Relaxed structures: VO2

Films of VO2 with (110) faces were cut to different thicknesses. Each has the bulk's composition, and bare surfaces. The in-plane lattice was held at the bulk's, and all atoms relaxed.

The (110) surface of VO2 (P42/mnm), 6.4 Å film, spin-polarized, relaxed in r2SCAN:
12
Lattice="2.8301 0 0 0 6.4213 0 0 0 18.7865" pbc="T T F"
O 0 3.211 6.412
V 1.415 3.211 7.452
O 1.415 1.211 7.655
O 1.415 5.212 7.655
V 0 0.001 8.11
O 0 3.211 8.937
O 0 0.001 9.849
V 0 3.211 10.676
O 1.415 2.001 11.132
O 1.415 4.422 11.132
V 1.415 0.001 11.335
O 0 0.001 12.375

The (110) surface of VO2 (P42/mnm), 6.4 Å film, spin-polarized, relaxed in PBEsol:
12
Lattice="2.8014 0 0 0 6.4162 0 0 0 18.7865" pbc="T T F"
O 0 3.209 6.411
V 1.401 3.209 7.468
O 1.401 1.226 7.668
O 1.401 5.191 7.668
V 0 0.001 8.1
O 0 3.209 8.952
O 0 0.001 9.834
V 0 3.209 10.687
O 1.401 1.983 11.119
O 1.401 4.434 11.119
V 1.401 0.001 11.318
O 0 0.001 12.376

The (110) surface of VO2 (P42/mnm), 9.6 Å film, spin-polarized, relaxed in r2SCAN:
18
Lattice="2.8301 0 0 0 6.4213 0 0 0 21.9938" pbc="T T F"
O 0 3.212 6.56
O 1.415 1.216 7.565
V 1.415 3.212 7.631
O 1.415 5.207 7.565
V 0 0.001 7.928
O 0 3.212 9.025
O 0 0.001 9.663
V 1.415 0.001 10.997
O 1.415 1.915 10.997
V 0 3.211 10.997
O 1.415 4.508 10.997
O 0 0.001 12.331
O 0 3.211 12.969
V 0 0.001 14.066
O 1.415 1.216 14.429
V 1.415 3.211 14.363
O 1.415 5.207 14.429
O 0 3.211 15.434

The (110) surface of VO2 (P42/mnm), 9.6 Å film, spin-polarized, relaxed in PBEsol:
18
Lattice="2.8014 0 0 0 6.4162 0 0 0 21.9938" pbc="T T F"
O 0 3.209 6.565
O 1.401 1.227 7.58
V 1.401 3.209 7.648
O 1.401 5.19 7.58
V 0 0.001 7.928
O 0 3.208 9.041
O 0 0.001 9.672
V 1.401 0.001 10.997
O 1.401 1.909 10.997
V 0 3.209 10.997
O 1.401 4.509 10.997
O 0 0.001 12.322
O 0 3.21 12.953
V 0 0.001 14.066
V 1.401 3.209 14.346
O 1.401 1.228 14.413
O 1.401 5.191 14.414
O 0 3.209 15.428

The (110) surface of VO2 (P42/mnm), 12.8 Å film, spin-polarized, relaxed in r2SCAN:
24
Lattice="2.8301 0 0 0 6.4213 0 0 0 25.2012" pbc="T T F"
O 0 3.212 6.411
V 1.415 3.212 7.463
O 1.415 1.216 7.594
O 1.415 5.207 7.594
V 0 0.001 8.012
O 0 3.212 8.915
O 0 0.001 9.73
V 0 3.212 10.717
O 1.415 1.929 10.936
O 1.415 4.494 10.936
V 1.415 0.001 11.174
O 0 0.001 12.366
O 0 3.212 12.835
V 1.415 3.212 14.027
O 1.415 1.284 14.265
O 1.415 5.14 14.265
V 0 0.001 14.484
O 0 3.212 15.471
O 0 0.001 16.287
V 0 3.212 17.19
O 1.415 1.997 17.607
O 1.415 4.427 17.607
V 1.415 0.001 17.738
O 0 0.001 18.79

The (110) surface of VO2 (P42/mnm), 12.8 Å film, spin-polarized, relaxed in PBEsol:
24
Lattice="2.8014 0 0 0 6.4162 0 0 0 25.2012" pbc="T T F"
O 0 3.209 6.432
V 1.401 3.209 7.502
O 1.401 1.224 7.604
O 1.401 5.194 7.604
V 0 0.001 8.012
O 0 3.209 8.931
O 0 0.001 9.734
V 0 3.209 10.755
O 1.401 1.918 10.943
O 1.401 4.5 10.943
V 1.401 0.001 11.166
O 0 0.001 12.372
O 0 3.209 12.83
V 1.401 3.209 14.035
O 1.401 1.292 14.258
O 1.401 5.126 14.258
V 0 0.001 14.446
O 0 3.209 15.467
O 0 0.001 16.27
V 0 3.209 17.189
O 1.401 1.986 17.597
O 1.401 4.432 17.597
V 1.401 0.001 17.699
O 0 0.001 18.769
